Zr8ZnCdGa2 (P422)

Zr8ZnCdGa2 was built from Zr4ZnGa (I422) by replacing 50% of the Zn by Cd in an ordered pattern.

Method
Structure relaxed by r2SCAN in our DFT code. Relaxed separately: the hybrid HSE06 (our DFT code) and PBEsol (our DFT code).

Computing times, on virtual CPUs of a shared AMD EPYC server
Method | k-points | One run
r2SCAN (our DFT code) | 7×5×5 | 96 s on 1 CPU
PBEsol (our DFT code) | 7×5×5 | 49 s on 1 CPU
OFR2 (VASP) | 7×5×5 | not given
r2SCAN+SOC (our DFT code) | 7×5×5 | 2.3 min on 2 CPUs
HSE06 (our DFT code) | 7×5×5 | 58 s on 8 CPUs
HSEsol (our DFT code) | 7×5×5 | 58 s on 8 CPUs
One run is the wall time to compute the 12-atom cell from scratch, at fixed geometry with those k-points, plus any analysis of its bands, orbitals and charges, which differs between methods.

HSE06 tends to make a metal's bands too wide and its moments too large, so a GGA is often nearer to measurement. The density of states is a broadened average over interpolated bands, and can be 20% or more from the value at the Fermi level itself.

Structure
The crystal is tetragonal (P422). Its primitive cell in POSCAR format:
Zr8ZnCdGa2
1.0
0 0 -5.2483
0 6.896 0
6.896 0 0
Cd Zn Ga Zr
1 1 2 8
Direct
0 0 0
0.5 0.5 0.5
0.5 0 0
0 0.5 0.5
0.743 0.6469 0.1553
0.257 0.1553 0.6469
0.743 0.1553 0.3531
0.257 0.6469 0.8447
0.743 0.3531 0.8447
0.257 0.8447 0.3531
0.743 0.8447 0.6469
0.257 0.3531 0.1553

Properties
Property | Method and value
Formation energy (eV/atom) | r2SCAN gives −0.298, HSE06 gives −0.264, PBEsol gives −0.282
Volume per atom (Å³) | r2SCAN gives 20.80, HSE06 gives 20.86, PBEsol gives 20.09
Bulk modulus (GPa) | HSE06 gives 105, PBEsol gives 110
Density of states within 0.4 eV of E_F (states/eV per atom) | r2SCAN gives 1.09, HSE06 gives 0.75, PBEsol gives 1.09
Shear modulus (GPa) | HSE06 gives 46, PBEsol gives 40
Debye temperature from elasticity (K) | HSE06 gives 312, PBEsol gives 288

It has no band gap in r2SCAN, and the states at the Fermi level are mainly Zr d. It has none in HSE06 or HSEsol either.

Stability
At 0 K, r2SCAN finds no imaginary vibration at the zone centre.